Relaxed structures: IrTe2

Films of IrTe2 with (10-10) faces were cut to different thicknesses. Each has the bulk's composition, and bare surfaces. The in-plane lattice was held at the bulk's, and all atoms relaxed.

The (10-10) surface of IrTe2 (P-3m1), 3.4 Å film, relaxed in PBE (GPAW):
3
Lattice="5.5093 0 0 0 3.9752 0 0 0 15.2739" pbc="T T F"
Te 4.022 0 6.914
Ir 0 1.988 7.637
Te 1.487 0 8.36

The (10-10) surface of IrTe2 (P-3m1), 6.8 Å film, relaxed in PBE (GPAW):
6
Lattice="5.5093 0 0 0 3.9752 0 0 0 18.6848" pbc="T T F"
Te 4.539 0 6.699
Ir 5.469 1.988 8.197
Te 1.707 0 8.512
Te 3.802 1.988 10.173
Ir 0.04 0 10.488
Te 0.97 1.988 11.986

The (10-10) surface of IrTe2 (P-3m1), 10.2 Å film, relaxed in PBE (GPAW):
9
Lattice="5.5093 0 0 0 3.9752 0 0 0 22.0957" pbc="T T F"
Te 3.969 0 6.724
Ir 5.324 1.988 7.732
Te 1.342 0 8.621
Te 4.119 1.988 9.994
Ir 0 0 11.048
Te 1.39 1.988 12.101
Te 4.167 0 13.475
Ir 0.185 1.988 14.363
Te 1.54 0 15.371

The (10-10) surface of IrTe2 (P-3m1), 13.6 Å film, relaxed in PBE (GPAW):
12
Lattice="5.5093 0 0 0 3.9752 0 0 0 25.5066" pbc="T T F"
Te 3.882 0 6.74
Ir 5.254 1.988 7.716
Te 1.274 0 8.592
Te 4.059 1.988 9.998
Ir 5.457 0 11.03
Te 1.345 1.988 12.14
Te 4.164 0 13.367
Ir 0.052 1.988 14.476
Te 1.451 0 15.508
Te 4.235 1.988 16.914
Ir 0.255 0 17.791
Te 1.627 1.988 18.766
